Crystal record: Ba2Pb2Zr3NbO12 (I4mm)

Ba2Pb2Zr3NbO12 was derived from CaPbSn2O6 (P4/mmm; itself made from PbTiO3 by substitution) by replacing Ca by Ba, then replacing Sn by Nb, then replacing 75% of the Nb by Zr in an ordered pattern.

We optimised the atoms and lattice with plane-wave PBEsol in Quantum ESPRESSO, keeping the symmetry. For comparison we relaxed it with the machine-learned potential MACE-MPA-0.

Computing times, on virtual CPUs of a shared server
Method | k-points | One run
PBEsol (Quantum ESPRESSO) | 6×6×6 | 3.5 min on 8 CPUs
MACE-MPA-0 | n/a | under 1 s on 1 CPU
One run is the wall time to compute the 20-atom cell from scratch, at fixed geometry with those k-points, plus any analysis of its bands, orbitals and charges, which differs between methods.

A machine-learned potential finds that this structure, once disturbed, distorts and gains at least 9 meV per atom. The density of states is a broadened average over interpolated bands, and can be 20% or more from the value at the Fermi level itself. The orbitals' densities at the program's own Fermi level add up to more than the PBEsol density of states. Two such values in three are over 10% too low, and some by half.

Tetragonal, I4mm (No. 107), with a = 5.855 Å, c = 16.532 Å
O 8c (0.245, 0.245, 0.3755), 2a (0, 0, 0.4973), 2a (0, 0, 0.0008), 8c (0.250, 0.250, 0.1278), 2a (0, 0, 0.7498), 2a (0, 0, 0.2543)
Ba 4b (0, 1/2, 0.4965)
Zr 2a (0, 0, 0.8734), 2a (0, 0, 0.6254), 2a (0, 0, 0.1269)
Nb 2a (0, 0, 0.3744)
Pb 4b (0, 1/2, 0.2458)

At 0 K, MACE-MPA-0 finds it unstable, with imaginary vibration at the zone centre (down to 138i cm⁻¹).

Property | PBEsol | MACE-MPA-0
Formation energy (eV/atom) | −2.828 | −2.860
Volume per atom (Å³) | 14.17 | 15.03
Density of states within 0.4 eV of E_F (states/eV per atom) | 0.19 | n/a

It has no band gap in PBEsol, and the states at the Fermi level are mainly Nb d and Zr d.